Computed properties of La2Zn6SiGe (Amm2)

La2Zn6SiGe was built from LaZn3Si (I4mm) by replacing 50% of the Si by Ge in an ordered pattern.

We optimised the atoms and lattice with plane-wave r2SCAN, keeping the symmetry. For comparison we relaxed it with the hybrid HSE06 and PBEsol.

Computing times, on virtual CPUs of a shared AMD EPYC server
Method | k-points | One run
r2SCAN | 7×6×7 | 1.9 min on 1 CPU
PBEsol | 7×6×7 | 72 s on 1 CPU
r2SCAN+SOC | 7×6×7 | 2.1 min on 2 CPUs
HSE06 | 7×6×7 | 82 s on 8 CPUs
One run is the wall time to compute the 10-atom cell from scratch, at fixed geometry with those k-points, plus any analysis of its bands, orbitals and charges, which differs between methods.

HSE06 tends to make a metal's bands too wide and its moments too large, so a GGA is often nearer to measurement. The density of states is a broadened average over interpolated bands, and can be 20% or more from the value at the Fermi level itself.

The crystal is orthorhombic (Amm2). Its primitive cell in fractional coordinates:
a, b, c = 5.965, 5.958, 6.124 Å; α, β, γ = 90°, 119.15°, 90°
Ge 0.6083 0 0.2166
Si 0.1058 0.5 0.2116
Zn 0.8777 0.5 0.7553
Zn 0.3742 0 0.7483
Zn 0.4924 0.2563 0.4938
Zn 0.0013 0.7437 0.4938
Zn 0.0013 0.2563 0.4938
Zn 0.4924 0.7437 0.4938
La 0.9977 0 0.9954
La 0.499 0.5 0.9981

At 0 K, PBEsol finds no imaginary vibration at the zone centre.

Property | Method and value
Formation energy (eV/atom) | r2SCAN gives −0.521, HSE06 gives −0.517, PBEsol gives −0.487
Volume per atom (Å³) | r2SCAN gives 19.01, HSE06 gives 19.38, PBEsol gives 18.45
Bulk modulus (GPa) | r2SCAN gives 83, HSE06 gives 78, PBEsol gives 87
Density of states within 0.4 eV of E_F (states/eV per atom) | r2SCAN gives 0.26, HSE06 gives 0.22, PBEsol gives 0.29
Shear modulus (GPa) | r2SCAN gives 57, HSE06 gives 60, PBEsol gives 57
Debye temperature from elasticity (K) | r2SCAN gives 358, HSE06 gives 369, PBEsol gives 358

It has no band gap in r2SCAN, and the states at the Fermi level are mainly La d and Zn p. It has none in HSE06 either.